Relaxed structures: ZrSe3

A uniaxial stress strained ZrSe3 along [100]. Positive strain is tensile. The atoms and the rest of the lattice relaxed, so that the only stress is the imposed one.

ZrSe3 (P21/m), -0.75% uniaxial strain along [100], relaxed in r2SCAN+D3(BJ) (VASP):
{"group": "P2_1/m", "cell": {"a": 5.385, "b": 3.762, "c": 9.485, "beta": 97.46}, "sites": [["Se", "2e", 0.1127, 0.75, 0.8336], ["Se", "2e", 0.2373, 0.75, 0.4463], ["Se", "2e", 0.4533, 0.25, 0.173], ["Zr", "2e", 0.2857, 0.25, 0.6574]]}

ZrSe3 (P21/m), -0.75% uniaxial strain along [100], relaxed in rev-vdW-DF2 (VASP):
{"group": "P2_1/m", "cell": {"a": 5.378, "b": 3.749, "c": 9.467, "beta": 97.25}, "sites": [["Se", "2e", 0.1068, 0.75, 0.8361], ["Se", "2e", 0.2372, 0.75, 0.4452], ["Se", "2e", 0.4485, 0.25, 0.1726], ["Zr", "2e", 0.2853, 0.25, 0.6594]]}

ZrSe3 (P21/m), +0.75% uniaxial strain along [100], relaxed in r2SCAN+D3(BJ) (VASP):
{"group": "P2_1/m", "cell": {"a": 5.466, "b": 3.756, "c": 9.463, "beta": 97.5}, "sites": [["Se", "2e", 0.1144, 0.75, 0.8328], ["Se", "2e", 0.237, 0.75, 0.445], ["Se", "2e", 0.4579, 0.25, 0.1732], ["Zr", "2e", 0.2849, 0.25, 0.6563]]}

ZrSe3 (P21/m), +0.75% uniaxial strain along [100], relaxed in rev-vdW-DF2 (VASP):
{"group": "P2_1/m", "cell": {"a": 5.459, "b": 3.746, "c": 9.451, "beta": 97.38}, "sites": [["Se", "2e", 0.1093, 0.75, 0.8345], ["Se", "2e", 0.2369, 0.75, 0.4438], ["Se", "2e", 0.4531, 0.25, 0.1727], ["Zr", "2e", 0.2848, 0.25, 0.6578]]}

ZrSe3 (P21/m), +1.5% uniaxial strain along [100], relaxed in r2SCAN+D3(BJ) (VASP):
{"group": "P2_1/m", "cell": {"a": 5.507, "b": 3.752, "c": 9.452, "beta": 97.54}, "sites": [["Se", "2e", 0.1153, 0.75, 0.8325], ["Se", "2e", 0.2369, 0.75, 0.4443], ["Se", "2e", 0.46, 0.25, 0.1734], ["Zr", "2e", 0.2846, 0.25, 0.6558]]}

ZrSe3 (P21/m), +1.5% uniaxial strain along [100], relaxed in rev-vdW-DF2 (VASP):
{"group": "P2_1/m", "cell": {"a": 5.5, "b": 3.744, "c": 9.441, "beta": 97.44}, "sites": [["Se", "2e", 0.1106, 0.75, 0.8339], ["Se", "2e", 0.2368, 0.75, 0.4431], ["Se", "2e", 0.4553, 0.25, 0.1728], ["Zr", "2e", 0.2846, 0.25, 0.6572]]}

ZrSe3 (P21/m), +1.5% uniaxial strain along [100], other dimensions held, relaxed in r2SCAN+D3(BJ) (VASP):
{"group": "P2_1/m", "cell": {"a": 5.507, "b": 3.759, "c": 9.476, "beta": 97.6}, "sites": [["Se", "2e", 0.1154, 0.75, 0.8314], ["Se", "2e", 0.237, 0.75, 0.4447], ["Se", "2e", 0.4598, 0.25, 0.1738], ["Zr", "2e", 0.2848, 0.25, 0.6555]]}

ZrSe3 (P21/m), +1.5% uniaxial strain along [100], other dimensions held, relaxed in rev-vdW-DF2 (VASP):
{"group": "P2_1/m", "cell": {"a": 5.5, "b": 3.748, "c": 9.462, "beta": 97.42}, "sites": [["Se", "2e", 0.1104, 0.75, 0.8332], ["Se", "2e", 0.2368, 0.75, 0.4434], ["Se", "2e", 0.4555, 0.25, 0.1734], ["Zr", "2e", 0.2846, 0.25, 0.6569]]}
